Computed properties of Ta3Nb2VC6 (C2/m)

The starting structure is that of TaC (Fm-3m), with 1/3 of the Ta replaced by Nb and 1/6 of the Ta replaced by V in one ordered arrangement.

Our DFT code relaxed the cell in r2SCAN, with our DFT code's soft PAW datasets, plane waves to 500 eV, Gaussian smearing of 0.1 eV. That geometry also served for the hybrid HSE06 (our DFT code). A copy was also relaxed with PBEsol (our DFT code) and the machine-learned potential PET-OMat-S.

Computing times, on virtual CPUs of a shared Intel Xeon server
Method | k-points | One run
r2SCAN (our DFT code) | 7×7×6 | 2.5 min on 1 CPU
r2SCAN (GPAW) | 7×7×6 | not given
PBEsol (our DFT code) | 7×7×6 | 1.8 min on 1 CPU
r2SCAN+SOC (our DFT code) | 7×7×6 | 2.7 min on 2 CPUs
HSE06 (our DFT code) | 7×7×6 | 88 s on 6 CPUs
PET-OMat-S | n/a | under 1 s on 1 CPU
One run is the wall time to compute the 12-atom cell from scratch, at fixed geometry with those k-points, plus any analysis of its bands, orbitals and charges, which differs between methods.

The formation energy's elemental references include diamond-cubic C. HSE06 tends to make a metal's bands too wide and its moments too large, so a GGA is often nearer to measurement. The density of states is a broadened average over interpolated bands, and can be 20% or more from the value at the Fermi level itself.

Monoclinic, C2/m (No. 12), with a = 5.421 Å, b = 9.397 Å, c = 5.423 Å, β = 109.5°
C 8j (0.247, 0.164, 0.244), 4i (0.750, 0, 0.246)
V 2a (0, 0, 0)
Nb 4h (0, 0.164, 1/2)
Ta 4g (0, 0.333, 0), 2d (0, 1/2, 1/2)

At 0 K, PBEsol finds no imaginary vibration at the zone centre, though PET-OMat-S finds it unstable, with imaginary vibration at the zone centre (down to 76i cm⁻¹).

Property | r2SCAN | HSE06 | PBEsol | PET-OMat-S
Formation energy (eV/atom) | −0.683 | n/a | −0.622 | −0.556
Volume per atom (Å³) | 10.85 | n/a | 10.65 | 10.99
Bulk modulus (GPa) | n/a | n/a | 328 | 295
Density of states within 0.4 eV of E_F (states/eV per atom) | 0.39 | 0.32 | 0.40 | n/a
Shear modulus (GPa) | n/a | n/a | 220 | 167
Debye temperature from elasticity (K) | n/a | n/a | 668 | 588

It has no band gap in r2SCAN, and the states at the Fermi level are mainly V d, Ta d and Nb d. It has none in HSE06 either.